Relaxed structures from a DFT study of interstitial As in La2O3 (P-3m1)

They can include metastable forms and reference structures, such as a clean host or a free molecule. Learned potentials proposed many of the starting structures, and made any amorphous part.

A periodic cell (1 As, 24 La and 36 O atoms, charge -1), relaxed in HSE06:
61
Lattice="7.8705 0 -6.1266 -3.9353 6.8161 -6.1266 3.9353 6.8161 6.1266" pbc="T T T"
O 3.965 9.228 -8.2
O 5.993 5.626 -8.134
O 1.974 5.689 -8.004
La 5.934 7.975 -7.583
La 3.978 4.491 -7.526
La 2.026 8.036 -7.529
O 5.878 3.315 -6.121
O 2.04 3.355 -6.077
O -0.046 6.864 -6.085
O 4.004 6.903 -6.072
O 5.919 9.985 -6.066
O 1.998 10.235 -6.12
As -3.838 6.856 -6
La 4.009 2.269 -4.636
La 2.026 5.691 -4.618
La 5.91 5.766 -4.624
La -0.036 9.051 -4.647
La 3.969 9.105 -4.597
La 7.851 9.131 -4.633
La 7.847 2.429 -4.42
La -1.837 5.591 -4.385
La 5.897 12.468 -4.283
O 7.834 4.664 -4.084
O 3.968 4.571 -3.986
O 1.973 7.941 -3.977
O 0.149 4.524 -3.914
O -1.981 7.945 -3.885
O 5.91 7.969 -3.892
O 3.933 11.344 -3.887
O 5.911 1.146 -3.777
O 7.911 11.346 -3.764
O 9.794 5.662 -2.604
O 0.039 2.277 -2.301
O 1.97 12.506 -2.3
O 4.025 2.351 -2.168
O 5.955 5.672 -2.19
O 0.024 9.096 -2.224
O 7.873 9.084 -2.169
O 2.016 5.7 -2.112
O 3.915 9.12 -2.129
La 9.835 7.967 -1.672
La -0.028 11.362 -1.695
La 2.092 1.192 -1.647
La 0.096 4.446 -1.474
La 4.017 4.575 -1.526
La 7.988 4.71 -1.493
La 1.965 7.986 -1.538
La 5.913 7.964 -1.485
La 3.838 11.383 -1.441
O 10.364 6 -0.343
O 1.957 3.382 -0.067
O 4.014 6.849 -0.019
O 7.647 6.835 -0.04
O 0.005 6.968 -0.003
O 2.038 10.302 -0.004
La 1.985 5.744 1.324
La 5.927 5.674 1.454
La 4.013 9.082 1.457
O 3.944 4.513 2.018
O 1.993 8.032 2.042
O 5.985 7.975 2.142

A periodic cell (1 As, 24 La and 36 O atoms, charge -2, net moment 1 μB), relaxed in HSE06:
61
Lattice="7.8705 0 -6.1266 -3.9353 6.8161 -6.1266 3.9353 6.8161 6.1266" pbc="T T T"
O 5.988 5.618 -8.161
O 3.995 9.233 -8.193
O 1.982 5.7 -7.973
La 5.961 7.952 -7.565
La 3.989 4.489 -7.532
La 2.044 8.05 -7.526
O 2.042 3.367 -6.062
O 5.844 3.368 -6.089
As -3.843 6.866 -6.08
O -0.016 6.868 -6.053
O 4.015 6.883 -6.056
O 2.018 10.215 -6.117
O 5.952 9.845 -6.033
La 3.998 2.264 -4.63
La 2.029 5.695 -4.621
La 5.923 5.731 -4.6
La -0.007 9.05 -4.636
La 3.998 9.103 -4.602
La 7.85 9.132 -4.624
La 7.887 2.396 -4.438
La -1.85 5.636 -4.434
La 5.939 12.504 -4.306
O 7.853 4.636 -4.079
O 3.965 4.576 -3.951
O 1.996 7.939 -3.968
O 0.141 4.549 -3.911
O 5.918 7.937 -3.871
O 3.95 11.363 -3.923
O 5.93 1.173 -3.757
O -1.935 7.966 -3.815
O 7.924 11.35 -3.768
O 9.841 5.685 -2.714
O -0.014 2.296 -2.28
O 1.975 12.501 -2.292
O 5.984 5.661 -2.16
O 0.061 9.107 -2.21
O 7.869 9.091 -2.181
O 4.027 2.345 -2.15
O 2.022 5.704 -2.099
O 3.92 9.146 -2.147
La 9.804 7.897 -1.679
La -0.08 11.389 -1.71
La 2.069 1.212 -1.622
La 0.075 4.463 -1.485
La 4.032 4.572 -1.52
La 8.047 4.709 -1.486
La 1.986 7.999 -1.539
La 5.906 7.975 -1.473
La 3.846 11.397 -1.458
O 9.982 5.77 -0.39
O 1.967 3.384 -0.071
O 0.005 6.922 -0.021
O 4.011 6.867 -0.045
O 7.55 6.985 0.014
O 2.089 10.308 0.012
La 1.992 5.736 1.25
La 5.939 5.7 1.462
La 3.988 9.106 1.474
O 3.966 4.511 1.978
O 1.985 8.027 2.007
O 5.947 7.999 2.176

A periodic cell (1 As, 24 La and 36 O atoms, charge -3), relaxed in HSE06:
61
Lattice="7.8705 0 -6.1266 -3.9353 6.8161 -6.1266 3.9353 6.8161 6.1266" pbc="T T T"
O 2.044 5.607 -8.362
O 5.929 5.591 -8.374
O 4.076 8.928 -8.398
La 2.047 7.839 -7.769
La 4.025 4.505 -7.734
La 5.994 7.836 -7.433
O -0.016 6.448 -6.389
O 4.203 6.486 -6.266
O 5.437 10.444 -6.065
O 5.738 3.39 -6.045
O 7.602 6.579 -5.889
O 2.086 8.088 -5.49
La -0.05 9.172 -5.165
O -2.116 7.823 -4.982
La 1.974 5.763 -4.944
La 7.802 2.243 -4.745
La 5.863 12.459 -4.683
La 3.908 2.323 -4.615
La -1.713 5.602 -4.602
La 5.834 5.639 -4.636
La 7.815 9.06 -4.596
La 3.87 9.223 -4.646
O 5.803 8.038 -4.059
O 7.913 11.343 -4.106
O 5.821 1.129 -4.04
O 7.769 4.408 -3.954
O 3.856 11.444 -3.906
O 0.346 4.467 -3.838
O 3.744 4.577 -3.838
As 0.413 7.419 -3.083
O 9.684 5.649 -2.302
O 5.885 5.783 -2.286
O 3.802 9.009 -2.268
O 7.874 9.053 -2.202
O 1.813 12.446 -2.153
O -0.047 2.241 -2.06
O 3.976 2.271 -1.86
La 7.776 4.503 -1.555
La 9.787 7.874 -1.572
La 3.908 11.338 -1.56
La -0.159 11.416 -1.564
La 4.016 4.636 -1.503
La 0.148 4.688 -1.523
La 5.879 8 -1.546
La 1.904 1.037 -1.4
O 2.173 5.814 -1.06
La 2.095 8.113 -0.981
O -0.041 9.288 -0.761
O 11.397 6.641 -0.253
O 5.895 3.925 -0.079
O 1.788 3.434 0.041
O 7.813 6.874 -0.033
O 5.973 10.158 -0.035
O 4.36 7.102 0.101
O 2.51 10.341 0.163
La 1.808 5.542 1.433
La 5.853 5.755 1.523
La 4.07 9.099 1.638
O 1.978 7.912 1.982
O 3.835 4.428 2.109
O 6.027 7.99 2.351

A periodic cell (1 As, 24 La and 36 O atoms, charge +5), relaxed in DD-RSH-CAM:
61
Lattice="7.8705 0 -6.1266 -3.9353 6.8161 -6.1266 3.9353 6.8161 6.1266" pbc="T T T"
As 3.946 6.814 -9.189
O 2.579 6.041 -8.204
O 5.286 6.026 -8.193
O 3.957 8.379 -8.203
La 3.92 4.409 -7.072
La 1.861 8.037 -7.092
La 6.031 8.012 -7.07
O 1.853 3.557 -6.194
O 7.796 6.636 -6.196
O 2.162 10.245 -6.197
O 5.908 3.409 -6.131
O 0.012 6.821 -6.124
O 5.915 10.236 -6.131
O 3.93 6.822 -5.594
La 7.886 2.41 -5.171
La -1.856 5.602 -5.195
La 5.78 12.446 -5.169
La 1.997 5.685 -4.456
La 5.887 5.712 -4.454
La 3.913 9.06 -4.453
La 4.107 2.118 -4.446
La -0.223 9.011 -4.441
La 7.92 9.328 -4.441
O -2.569 7.582 -4.055
O 7.868 12.069 -4.053
O 6.526 0.795 -4.048
O 7.866 4.37 -3.97
O -0.157 4.641 -3.98
O 4.09 11.447 -3.973
O 3.941 4.405 -3.946
O 1.844 8.02 -3.928
O 6.022 8.032 -3.944
O 4.083 2.182 -2.161
O -0.008 2.415 -2.201
O 9.723 5.608 -2.198
O -0.159 9.004 -2.154
O 7.874 9.269 -2.153
O 2.095 12.434 -2.18
O 1.93 5.647 -2.111
O 5.946 5.668 -2.111
O 3.927 9.136 -2.109
La 1.928 1.144 -1.678
La 7.824 4.324 -1.683
La -0.183 4.703 -1.692
La 9.857 7.924 -1.676
La 0.015 11.388 -1.677
La 4.164 11.433 -1.689
La 3.923 4.516 -1.477
La 1.945 7.979 -1.472
La 5.934 7.96 -1.475
O 3.935 6.813 -0.004
O 2.083 3.25 0.064
O 7.946 6.986 0.062
O 1.779 10.2 0.067
La 1.936 5.677 1.471
La 5.924 5.655 1.471
La 3.943 9.122 1.468
O 3.947 4.496 2.105
O 1.919 7.969 2.105
O 5.938 7.982 2.104
O 3.93 6.821 5.596

A periodic cell (1 As, 24 La and 36 O atoms, charge +4, net moment 1 μB), relaxed in DD-RSH-CAM:
61
Lattice="7.8705 0 -6.1266 -3.9353 6.8161 -6.1266 3.9353 6.8161 6.1266" pbc="T T T"
As 4.307 6.207 -9.128
O 2.59 5.583 -8.385
O 3.981 9.185 -8.267
O 5.438 5.651 -7.954
La 2.052 7.987 -7.569
La 5.966 8.186 -7.363
La 3.876 4.202 -6.84
O 7.734 6.945 -6.188
O 6.005 3.28 -6.129
O 0.281 6.778 -6.147
O 6.124 10.302 -6.135
O 1.879 10.172 -6.04
O 3.775 7.016 -5.912
La -1.682 5.574 -5.401
La 5.843 12.546 -4.973
La 7.824 2.34 -4.652
La 0.042 9.162 -4.677
La 5.911 5.813 -4.579
La 3.852 9.065 -4.564
La 1.92 5.794 -4.492
La 7.901 9.227 -4.478
La 3.976 2.089 -4.424
O 3.924 4.479 -4.168
O 8.166 11.743 -4.134
O 7.836 4.616 -4.02
O -0.148 4.666 -3.972
O 4.05 11.434 -4.014
O 5.926 1.029 -3.902
O 5.928 8.042 -3.939
O -2.369 7.311 -3.796
O 1.912 7.991 -3.818
O -0.006 2.397 -2.281
O -0.139 9.114 -2.305
O 5.835 5.692 -2.21
O 9.8 5.686 -2.231
O 3.895 9.138 -2.189
O 3.952 2.275 -2.126
O 1.906 5.618 -2.06
O 7.837 9.197 -2.081
O 2.103 12.462 -1.971
La -0.03 11.389 -1.653
La 4.19 11.354 -1.733
La 1.867 1.227 -1.577
La -0.156 4.599 -1.617
La 7.834 4.609 -1.635
La 9.881 7.991 -1.591
La 3.926 4.559 -1.547
La 1.894 8.004 -1.472
La 5.824 7.965 -1.514
O 5.702 10.206 -0.07
O 3.96 6.85 -0.042
O 7.901 6.782 0.041
O 1.913 10.15 0.026
O 1.948 3.083 0.177
La 1.952 5.728 1.483
La 5.923 5.684 1.49
La 3.915 9.118 1.459
O 3.948 4.608 2.111
O 1.922 7.97 2.132
O 5.871 7.917 2.181
O 3.845 6.918 5.889

A periodic cell (1 As, 24 La and 36 O atoms, charge +3), relaxed in DD-RSH-CAM:
61
Lattice="7.8705 0 -6.1266 -3.9353 6.8161 -6.1266 3.9353 6.8161 6.1266" pbc="T T T"
O 4.38 4.958 -10.036
As 4.591 6.483 -9.175
O 2.062 5.517 -8.366
O 4.074 9.19 -8.189
O 5.682 5.862 -7.956
La 2.037 7.897 -7.652
La 6.044 8.251 -7.168
La 3.779 4.366 -7.144
O 5.961 3.4 -6.14
O 0.169 6.846 -6.112
O 1.854 10.165 -6.061
O 6.206 10.401 -6.069
O 3.687 6.887 -5.973
La -1.676 5.529 -5.418
La 5.868 12.537 -4.714
La 7.826 2.366 -4.643
La 5.879 5.716 -4.598
La 3.78 9.028 -4.604
La -0.021 9.094 -4.639
La 3.93 2.169 -4.52
La 1.911 5.756 -4.516
La 7.968 9.221 -4.476
O 3.906 4.506 -4.093
O 5.931 8.023 -4.117
O 3.933 11.347 -4.054
O 5.904 1.149 -3.952
O -0.122 4.597 -4.006
O 7.821 4.59 -3.988
O -2.1 7.424 -3.953
O 1.871 7.972 -3.835
O 9.776 5.702 -2.252
O 3.93 2.265 -2.171
O -0.016 2.353 -2.238
O 5.847 5.689 -2.215
O 3.914 9.027 -2.245
O -0.131 9.111 -2.232
O 1.922 5.605 -2.096
O 7.825 9.187 -2.134
O 2.035 12.47 -1.984
La 4.074 11.264 -1.732
La 1.9 1.221 -1.579
La -0.112 4.569 -1.603
La 7.839 4.619 -1.567
La 5.844 7.943 -1.557
La -0.083 11.416 -1.64
La 3.934 4.516 -1.543
La 1.898 7.953 -1.471
La 9.86 7.964 -1.521
O 11.68 6.873 -0.162
O 5.815 10.141 -0.072
O 3.959 6.846 -0.01
O 7.91 6.787 0.028
O 0.027 6.94 -0.022
O 1.95 10.087 0.018
O 1.903 3.191 0.119
La 1.93 5.723 1.481
La 5.873 5.672 1.482
La 3.925 9.064 1.486
O 3.913 4.573 2.117
O 5.875 7.907 2.187
O 1.946 7.966 2.192

A periodic cell (1 As, 24 La and 36 O atoms, charge +1), relaxed in DD-RSH-CAM:
61
Lattice="7.8705 0 -6.1266 -3.9353 6.8161 -6.1266 3.9353 6.8161 6.1266" pbc="T T T"
O 1.951 5.675 -8.392
O 5.71 5.489 -8.306
O 3.895 9.087 -8.316
La 3.815 4.48 -7.663
La 1.935 7.914 -7.733
La 5.614 7.883 -7.353
O 0.068 6.865 -6.386
O 3.843 6.81 -6.225
O 5.879 10.126 -6.25
O 2.021 3.414 -6.106
O -3.856 6.805 -6.056
O 5.994 3.355 -6.026
O 7.835 6.738 -5.937
La 0.145 9.31 -4.989
La -2.169 5.488 -4.68
La 5.878 12.534 -4.664
La 3.955 2.33 -4.622
La 7.896 2.271 -4.605
La 5.964 5.616 -4.578
La 1.937 5.778 -4.607
La 7.881 8.977 -4.62
La 3.973 9.17 -4.544
O 5.903 1.137 -3.996
O -0.073 4.546 -4.046
O 3.913 4.604 -3.98
O 5.881 7.92 -3.989
O 7.748 11.256 -4.022
O 3.932 11.425 -3.955
O 7.916 4.508 -3.906
O 2.201 8.007 -3.897
O -1.931 7.829 -3.745
As -0.303 7.344 -3.121
O 0.012 8.997 -2.452
O 0.029 2.318 -2.176
O 3.943 2.354 -2.169
O 5.94 5.666 -2.189
O 9.882 5.688 -2.158
O 7.914 9.026 -2.187
O 1.925 12.49 -2.188
O 1.97 5.699 -2.144
O 4.027 9.174 -2.118
La -0.093 4.623 -1.566
La 3.933 4.628 -1.611
La -0.009 11.285 -1.629
La 1.995 1.136 -1.545
La 7.903 4.528 -1.517
La 5.952 7.932 -1.528
La 2.186 7.983 -1.462
La 9.889 7.971 -1.545
La 3.937 11.455 -1.528
O 3.968 6.902 -0.119
O 1.825 10.196 -0.069
O 5.929 3.472 0.035
O 7.864 6.812 -0.006
O 2.029 3.334 0.091
La 1.938 5.676 1.515
La 5.944 5.738 1.501
La 4.006 9.116 1.539
O 3.958 4.602 2.102
O 2.036 7.945 2.147
O 5.938 7.979 2.171

A periodic cell (1 As, 24 La and 36 O atoms, net moment 1 μB), relaxed in DD-RSH-CAM:
61
Lattice="7.8705 0 -6.1266 -3.9353 6.8161 -6.1266 3.9353 6.8161 6.1266" pbc="T T T"
O 3.96 9.222 -8.21
O 6 5.61 -8.134
O 1.931 5.668 -8.078
La 3.945 4.522 -7.56
La 2.046 8.002 -7.575
La 5.917 7.962 -7.594
O 5.911 3.313 -6.121
O 2.054 3.363 -6.093
O -0.031 6.852 -6.098
O 3.976 6.886 -6.116
O 7.876 6.97 -6.115
O 5.902 10.078 -6.068
As -3.716 6.916 -5.98
La 4.042 2.275 -4.667
La 2.037 5.672 -4.6
La 5.907 5.787 -4.623
La -0.04 9.029 -4.646
La 3.927 9.098 -4.586
La 7.843 9.141 -4.639
La 7.854 2.486 -4.412
La -1.796 5.547 -4.362
La 5.802 12.407 -4.319
O 3.986 4.569 -3.993
O 7.835 4.695 -4.038
O 1.965 7.927 -3.965
O 5.973 1.097 -3.861
O 0.169 4.489 -3.896
O -2.012 7.912 -3.898
O 5.89 7.994 -3.912
O 3.858 11.328 -3.861
O 7.884 11.397 -3.815
O 9.797 5.673 -2.508
O 0.062 2.239 -2.29
O 1.906 12.537 -2.261
O 4.066 2.335 -2.22
O 5.926 5.703 -2.195
O 0 9.066 -2.225
O 7.865 9.111 -2.186
O 2.022 5.687 -2.113
O 3.903 9.107 -2.114
La 2.151 1.226 -1.68
La 9.819 8.008 -1.671
La -0.042 11.305 -1.681
La 0.114 4.43 -1.46
La 4.022 4.569 -1.535
La 7.937 4.709 -1.496
La 1.953 7.959 -1.535
La 5.909 7.978 -1.498
La 3.801 11.377 -1.431
O 10.544 6.137 -0.31
O 1.974 3.382 -0.066
O 5.908 3.415 0
O 4.006 6.835 0.028
O 7.699 6.796 -0.04
O 2.008 10.304 0.003
La 1.989 5.76 1.39
La 5.879 5.677 1.473
La 4.032 9.057 1.468
O 3.921 4.49 2.061
O 1.986 8.042 2.07
O 6.018 7.978 2.124

A periodic cell (1 As, 24 La and 36 O atoms, charge -1), relaxed in DD-RSH-CAM:
61
Lattice="7.8705 0 -6.1266 -3.9353 6.8161 -6.1266 3.9353 6.8161 6.1266" pbc="T T T"
O 3.962 9.227 -8.202
O 5.993 5.624 -8.14
O 1.972 5.688 -8.004
La 5.939 7.978 -7.585
La 3.977 4.49 -7.535
La 2.023 8.037 -7.538
O 5.867 3.319 -6.117
O 2.049 3.352 -6.08
O -0.042 6.871 -6.09
O 4.005 6.903 -6.072
O 5.922 9.973 -6.066
O 1.997 10.234 -6.119
As -3.84 6.854 -6.004
La 4.009 2.277 -4.63
La 2.024 5.692 -4.609
La 5.908 5.766 -4.617
La -0.032 9.049 -4.642
La 3.972 9.103 -4.592
La 7.848 9.126 -4.625
La 7.85 2.424 -4.412
La -1.838 5.599 -4.383
La 5.899 12.468 -4.275
O 7.83 4.662 -4.074
O 3.966 4.576 -3.98
O 1.975 7.94 -3.974
O 0.148 4.529 -3.914
O -1.971 7.952 -3.879
O 5.91 7.965 -3.889
O 3.937 11.343 -3.889
O 5.905 1.145 -3.776
O 7.908 11.34 -3.765
O 9.792 5.66 -2.595
O 0.036 2.285 -2.308
O 1.978 12.502 -2.309
O 4.02 2.353 -2.169
O 5.948 5.67 -2.191
O 0.031 9.101 -2.224
O 7.876 9.081 -2.171
O 2.015 5.701 -2.115
O 3.916 9.118 -2.133
La 2.086 1.19 -1.659
La 9.836 7.966 -1.678
La -0.025 11.366 -1.705
La 0.098 4.447 -1.481
La 4.012 4.575 -1.529
La 7.978 4.708 -1.505
La 1.968 7.985 -1.544
La 5.915 7.961 -1.488
La 3.836 11.379 -1.445
O 10.381 6.006 -0.337
O 1.951 3.39 -0.065
O 4.01 6.849 -0.017
O 7.64 6.827 -0.044
O 0.008 6.97 -0.002
O 2.052 10.299 0
La 1.981 5.742 1.333
La 5.927 5.674 1.457
La 4.013 9.087 1.461
O 3.941 4.514 2.02
O 1.994 8.028 2.046
O 5.985 7.977 2.139

A periodic cell (1 As, 24 La and 36 O atoms, charge -2, net moment 1 μB), relaxed in DD-RSH-CAM:
61
Lattice="7.8705 0 -6.1266 -3.9353 6.8161 -6.1266 3.9353 6.8161 6.1266" pbc="T T T"
O 5.988 5.615 -8.17
O 3.996 9.233 -8.198
O 1.981 5.7 -7.969
La 5.965 7.952 -7.567
La 3.988 4.489 -7.537
La 2.044 8.052 -7.531
O 2.05 3.366 -6.061
O 5.83 3.379 -6.083
As -3.847 6.861 -6.081
O -0.013 6.876 -6.056
O 4.017 6.884 -6.057
O 2.019 10.209 -6.116
O 5.952 9.825 -6.032
La 3.999 2.267 -4.627
La 2.03 5.694 -4.611
La 5.92 5.73 -4.592
La -0.005 9.045 -4.627
La 4.002 9.101 -4.599
La 7.842 9.129 -4.615
La 7.89 2.39 -4.43
La -1.848 5.638 -4.433
La 5.941 12.507 -4.297
O 7.851 4.632 -4.078
O 1.998 7.938 -3.964
O 0.143 4.555 -3.907
O 3.964 4.581 -3.94
O 5.917 7.933 -3.867
O 3.954 11.364 -3.928
O 5.928 1.172 -3.751
O -1.93 7.968 -3.812
O 7.92 11.348 -3.767
O 9.839 5.683 -2.717
O -0.02 2.302 -2.286
O 1.978 12.5 -2.301
O 5.983 5.655 -2.157
O 0.069 9.111 -2.208
O 3.92 9.148 -2.151
O 7.871 9.091 -2.183
O 4.025 2.348 -2.149
O 2.022 5.706 -2.098
La 9.802 7.892 -1.691
La -0.082 11.393 -1.727
La 2.064 1.215 -1.632
La 0.075 4.464 -1.492
La 4.028 4.572 -1.52
La 8.044 4.705 -1.499
La 1.991 7.999 -1.544
La 5.91 7.971 -1.477
La 3.844 11.399 -1.464
O 9.983 5.762 -0.39
O 1.96 3.39 -0.074
O 0.006 6.923 -0.02
O 4.01 6.87 -0.041
O 7.544 6.989 0.016
O 2.112 10.309 0.02
La 1.988 5.736 1.249
La 5.94 5.703 1.466
La 3.987 9.113 1.479
O 3.964 4.513 1.973
O 1.983 8.025 2.007
O 5.945 8.001 2.177

A periodic cell (1 As, 24 La and 36 O atoms, charge -3), relaxed in DD-RSH-CAM:
61
Lattice="7.8705 0 -6.1266 -3.9353 6.8161 -6.1266 3.9353 6.8161 6.1266" pbc="T T T"
O 2.048 5.603 -8.364
O 5.938 5.587 -8.38
O 4.08 8.91 -8.403
La 2.04 7.832 -7.781
La 4.03 4.507 -7.744
La 6 7.822 -7.424
O -0.001 6.436 -6.381
O 4.206 6.459 -6.264
O 5.413 10.444 -6.06
O 5.731 3.385 -6.04
O 7.575 6.56 -5.897
O 2.099 8.098 -5.511
La -0.047 9.182 -5.176
La 1.978 5.766 -4.952
O -2.117 7.81 -5.017
La 7.802 2.239 -4.743
La 5.863 12.453 -4.685
La 3.908 2.324 -4.62
La -1.696 5.6 -4.601
La 5.826 5.63 -4.628
La 7.815 9.058 -4.591
La 3.863 9.224 -4.633
O 5.797 8.043 -4.075
O 7.92 11.344 -4.109
O 5.823 1.127 -4.049
O 7.757 4.391 -3.948
O 3.85 11.446 -3.907
O 0.359 4.473 -3.828
O 3.734 4.576 -3.829
As 0.439 7.453 -3.087
O 9.674 5.644 -2.301
O 5.88 5.779 -2.288
O 3.814 9.013 -2.263
O 7.88 9.054 -2.2
O -0.046 2.238 -2.061
O 1.803 12.449 -2.143
O 3.973 2.276 -1.837
La 7.77 4.493 -1.554
La 9.787 7.868 -1.577
La 5.885 7.996 -1.553
La 3.907 11.345 -1.569
La -0.167 11.412 -1.575
La 4.013 4.644 -1.506
La 0.159 4.694 -1.524
La 1.903 1.039 -1.396
O 2.176 5.825 -1.014
La 2.111 8.127 -0.969
O -0.04 9.294 -0.747
O 11.37 6.627 -0.256
O 5.874 3.948 -0.08
O 1.764 3.433 0.042
O 7.816 6.875 -0.036
O 5.986 10.166 -0.031
O 4.383 7.129 0.096
O 2.541 10.347 0.166
La 1.787 5.537 1.436
La 5.848 5.76 1.529
La 4.079 9.102 1.647
O 1.977 7.91 1.962
O 3.824 4.434 2.101
O 6.037 7.992 2.36

A periodic cell (24 La and 36 O atoms), relaxed in DD-RSH-CAM:
60
Lattice="7.8705 0 -6.1266 -3.9353 6.8161 -6.1266 3.9353 6.8161 6.1266" pbc="T T T"
O 1.975 5.669 -8.296
O 5.91 5.666 -8.288
O 3.951 9.08 -8.289
La 3.938 4.531 -7.64
La 1.981 7.939 -7.637
La 5.92 7.94 -7.641
O 5.934 3.391 -6.129
O -3.927 6.819 -6.119
O 0.031 6.812 -6.111
O 3.937 6.812 -6.116
O 7.871 6.816 -6.123
O 1.97 10.208 -6.112
O 5.93 10.225 -6.123
La 3.952 2.254 -4.598
La 7.888 2.262 -4.596
La -1.959 5.665 -4.594
La 1.972 5.672 -4.594
La 5.921 5.674 -4.597
La 0.013 9.083 -4.601
La 3.943 9.075 -4.6
La 7.878 9.075 -4.596
La 5.911 12.49 -4.601
O 3.95 4.532 -3.951
O 7.886 4.539 -3.95
O 5.917 1.13 -3.944
O 0.006 4.535 -3.946
O -1.951 7.937 -3.947
O 1.978 7.94 -3.939
O 5.91 7.939 -3.946
O 3.948 11.347 -3.946
O 7.881 11.348 -3.943
O 0.016 2.26 -2.172
O 3.95 2.267 -2.172
O 1.981 5.665 -2.155
O 5.916 5.671 -2.166
O 9.85 5.67 -2.169
O 0.011 9.08 -2.17
O 3.941 9.08 -2.169
O 7.877 9.078 -2.16
O 1.98 12.487 -2.158
La 1.985 1.13 -1.513
La 0.009 4.529 -1.518
La 3.951 4.533 -1.514
La 7.886 4.533 -1.516
La 1.975 7.941 -1.513
La 5.906 7.949 -1.514
La 9.85 7.947 -1.512
La 0.011 11.347 -1.516
La 3.949 11.348 -1.511
O 1.978 3.384 0.009
O 3.954 6.814 0.011
O 7.886 6.797 0.012
O 1.968 10.2 0.01
O 5.889 10.213 -0.002
La 1.982 5.675 1.532
La 5.917 5.673 1.537
La 3.943 9.078 1.525
O 3.944 4.538 2.178
O 1.974 7.942 2.18
O 5.918 7.947 2.179

A periodic cell (1 As, 24 La and 36 O atoms, charge +4, net moment 1 μB), relaxed in HSE06:
61
Lattice="7.8705 0 -6.1266 -3.9353 6.8161 -6.1266 3.9353 6.8161 6.1266" pbc="T T T"
O 4.314 5.003 -9.99
As 4.626 6.853 -9.245
O 4.283 8.456 -8.441
O 2.067 5.662 -8.342
O 5.725 6.131 -8.121
La 1.889 7.951 -7.596
La 3.862 4.518 -7.283
La 6.139 8.146 -6.844
O 2.193 10.065 -6.28
O 5.941 3.631 -6.124
O 0.149 6.852 -6.129
O 6.053 10.442 -6.108
O 3.801 6.796 -5.889
La -1.718 5.467 -5.407
La 7.716 2.448 -4.911
La 5.91 12.578 -4.685
La 3.875 2.267 -4.512
La 1.953 5.729 -4.541
La 5.865 5.667 -4.479
La -0.12 8.992 -4.526
La 3.804 9.041 -4.545
La 8.002 9.313 -4.388
O -2.176 7.56 -4.297
O 6.001 8.051 -4.137
O 5.866 1.225 -3.997
O -0.116 4.569 -4.044
O 3.947 11.369 -3.997
O 3.91 4.511 -3.907
O 7.785 4.436 -3.831
O 1.855 8.001 -3.85
O 9.772 5.65 -2.304
O -0.06 2.337 -2.175
O -0.18 9.018 -2.154
O 3.944 9.044 -2.176
O 3.865 2.273 -2.121
O 1.929 5.645 -2.138
O 5.859 5.716 -2.113
O 7.86 9.216 -2.098
O 2.018 12.45 -1.974
La 4.108 11.306 -1.691
La 1.869 1.199 -1.552
La -0.108 4.643 -1.646
La 9.815 7.867 -1.556
La -0.118 11.371 -1.634
La 3.891 4.55 -1.479
La 7.834 4.601 -1.454
La 1.931 7.943 -1.458
La 5.901 7.962 -1.488
O 11.57 6.768 -0.213
O 7.873 6.713 -0.083
O 0.042 6.726 -0.02
O 3.913 6.846 0.038
O 5.931 10.233 -0.038
O 1.825 3.362 0.063
O 1.883 10.045 0.063
La 1.897 5.646 1.466
La 5.89 5.675 1.537
La 3.891 9.025 1.512
O 3.959 4.468 2.069
O 1.907 7.945 2.191
O 5.867 7.902 2.2

A periodic cell (1 As, 24 La and 36 O atoms, charge +4, net moment 1 μB), relaxed in DD-RSH-CAM:
61
Lattice="7.8705 0 -6.1266 -3.9353 6.8161 -6.1266 3.9353 6.8161 6.1266" pbc="T T T"
O 4.334 5.034 -9.996
As 4.645 6.833 -9.255
O 4.293 8.422 -8.455
O 2.064 5.645 -8.351
O 5.719 6.129 -8.122
La 1.893 7.944 -7.603
La 3.859 4.516 -7.281
La 6.138 8.143 -6.85
O 2.236 10.047 -6.302
O 5.948 3.634 -6.118
O 0.165 6.841 -6.124
O 6.079 10.442 -6.105
O 3.792 6.79 -5.884
La -1.699 5.461 -5.413
La 7.706 2.444 -4.892
La 5.913 12.585 -4.683
La 3.867 2.27 -4.496
La 1.953 5.733 -4.535
La 5.866 5.667 -4.476
La -0.123 8.983 -4.51
La 3.798 9.042 -4.548
La 8.001 9.312 -4.395
O -2.168 7.538 -4.292
O 5.998 8.052 -4.155
O 5.846 1.227 -3.989
O -0.109 4.569 -4.044
O 3.94 11.373 -4
O 3.911 4.515 -3.901
O 7.781 4.438 -3.823
O 1.853 8.002 -3.844
O 9.776 5.65 -2.309
O -0.066 2.335 -2.186
O -0.181 9.021 -2.153
O 3.945 9.046 -2.18
O 3.858 2.279 -2.108
O 1.932 5.651 -2.134
O 5.852 5.724 -2.115
O 7.86 9.223 -2.112
O 2.015 12.452 -1.958
La 4.111 11.305 -1.703
La -0.104 4.638 -1.646
La 9.813 7.866 -1.563
La -0.123 11.374 -1.634
La 1.859 1.21 -1.545
La 3.888 4.555 -1.486
La 7.825 4.619 -1.451
La 1.93 7.95 -1.457
La 5.901 7.97 -1.496
O 11.555 6.787 -0.216
O 7.868 6.716 -0.088
O 0.038 6.729 -0.023
O 3.919 6.852 0.04
O 5.943 10.23 -0.042
O 1.794 3.357 0.063
O 1.885 10.043 0.07
La 1.889 5.645 1.47
La 5.885 5.682 1.549
La 3.889 9.025 1.517
O 3.958 4.462 2.063
O 1.904 7.943 2.187
O 5.864 7.901 2.213
